Relaxed structures: AgAlO2

A uniaxial stress strained AgAlO2 along [1-100]. Positive strain is tensile. The atoms and the rest of the lattice relaxed, so that the only stress is the imposed one.

AgAlO2 (P63/mmc), relaxed in AM05 (VASP):
{"group": "P6_3/mmc", "cell": {"a": 2.885, "c": 12.186}, "sites": [["Ag", "2c", "1/3", "2/3", 0.25], ["Al", "2a", 0, 0, 0], ["O", "4f", "1/3", "2/3", 0.0786]]}

AgAlO2 (P63/mmc), +0.75% uniaxial strain along [1-100], relaxed in r2SCAN (VASP):
{"group": "Cmcm", "cell": {"a": 2.874, "b": 5.025, "c": 12.243}, "sites": [["Ag", "4c", 0, 0.3339, 0.25], ["Al", "4a", 0, 0, 0], ["O", "8f", 0, 0.3335, 0.0777]]}

AgAlO2 (P63/mmc), +0.75% uniaxial strain along [1-100], relaxed in PBEsol (Quantum ESPRESSO):
{"group": "Cmcm", "cell": {"a": 2.878, "b": 5.031, "c": 12.201}, "sites": [["Ag", "4c", 0, 0.3338, 0.25], ["Al", "4a", 0, 0, 0], ["O", "8f", 0, 0.3334, 0.0784]]}

AgAlO2 (P63/mmc), +0.75% uniaxial strain along [1-100], relaxed in OFR2 (VASP):
{"group": "Cmcm", "cell": {"a": 2.874, "b": 5.025, "c": 12.202}, "sites": [["Ag", "4c", 0, 0.3337, 0.25], ["Al", "4a", 0, 0, 0], ["O", "8f", 0, 0.3334, 0.0783]]}

AgAlO2 (P63/mmc), +1.5% uniaxial strain along [1-100], relaxed in r2SCAN (VASP):
{"group": "Cmcm", "cell": {"a": 2.869, "b": 5.062, "c": 12.235}, "sites": [["Ag", "4c", 0, 0.3343, 0.25], ["Al", "4a", 0, 0, 0], ["O", "8f", 0, 0.3337, 0.0776]]}

AgAlO2 (P63/mmc), +1.5% uniaxial strain along [1-100], relaxed in PBEsol (Quantum ESPRESSO):
{"group": "Cmcm", "cell": {"a": 2.873, "b": 5.069, "c": 12.191}, "sites": [["Ag", "4c", 0, 0.3344, 0.25], ["Al", "4a", 0, 0, 0], ["O", "8f", 0, 0.3335, 0.0783]]}

AgAlO2 (P63/mmc), +1.5% uniaxial strain along [1-100], relaxed in OFR2 (VASP):
{"group": "Cmcm", "cell": {"a": 2.869, "b": 5.062, "c": 12.192}, "sites": [["Ag", "4c", 0, 0.3341, 0.25], ["Al", "4a", 0, 0, 0], ["O", "8f", 0, 0.3335, 0.0782]]}

AgAlO2 (P63/mmc), +2.25% uniaxial strain along [1-100], relaxed in r2SCAN (VASP):
{"group": "Cmcm", "cell": {"a": 2.864, "b": 5.1, "c": 12.226}, "sites": [["Ag", "4c", 0, 0.335, 0.25], ["Al", "4a", 0, 0, 0], ["O", "8f", 0, 0.334, 0.0775]]}

AgAlO2 (P63/mmc), +2.25% uniaxial strain along [1-100], relaxed in PBEsol (Quantum ESPRESSO):
{"group": "Cmcm", "cell": {"a": 2.868, "b": 5.106, "c": 12.181}, "sites": [["Ag", "4c", 0, 0.3351, 0.25], ["Al", "4a", 0, 0, 0], ["O", "8f", 0, 0.3337, 0.0781]]}

AgAlO2 (P63/mmc), +2.25% uniaxial strain along [1-100], relaxed in AM05 (VASP):
{"group": "Cmcm", "cell": {"a": 2.87, "b": 5.11, "c": 12.157}, "sites": [["Ag", "4c", 0, 0.3351, 0.25], ["Al", "4a", 0, 0, 0], ["O", "8f", 0, 0.3338, 0.0782]]}

AgAlO2 (P63/mmc), +2.25% uniaxial strain along [1-100], relaxed in OFR2 (VASP):
{"group": "Cmcm", "cell": {"a": 2.864, "b": 5.1, "c": 12.182}, "sites": [["Ag", "4c", 0, 0.3348, 0.25], ["Al", "4a", 0, 0, 0], ["O", "8f", 0, 0.3337, 0.0781]]}

AgAlO2 (P63/mmc), +2.25% uniaxial strain along [1-100], other dimensions held, relaxed in r2SCAN (VASP):
{"group": "Cmcm", "cell": {"a": 2.879, "b": 5.1, "c": 12.253}, "sites": [["Ag", "4c", 0, 0.3348, 0.25], ["Al", "4a", 0, 0, 0], ["O", "8f", 0, 0.3339, 0.0774]]}

AgAlO2 (P63/mmc), +2.25% uniaxial strain along [1-100], other dimensions held, relaxed in PBEsol (Quantum ESPRESSO):
{"group": "Cmcm", "cell": {"a": 2.883, "b": 5.106, "c": 12.211}, "sites": [["Ag", "4c", 0, 0.3348, 0.25], ["Al", "4a", 0, 0, 0], ["O", "8f", 0, 0.3337, 0.078]]}

AgAlO2 (P63/mmc), +2.25% uniaxial strain along [1-100], other dimensions held, relaxed in OFR2 (VASP):
{"group": "Cmcm", "cell": {"a": 2.88, "b": 5.1, "c": 12.212}, "sites": [["Ag", "4c", 0, 0.3346, 0.25], ["Al", "4a", 0, 0, 0], ["O", "8f", 0, 0.3336, 0.078]]}
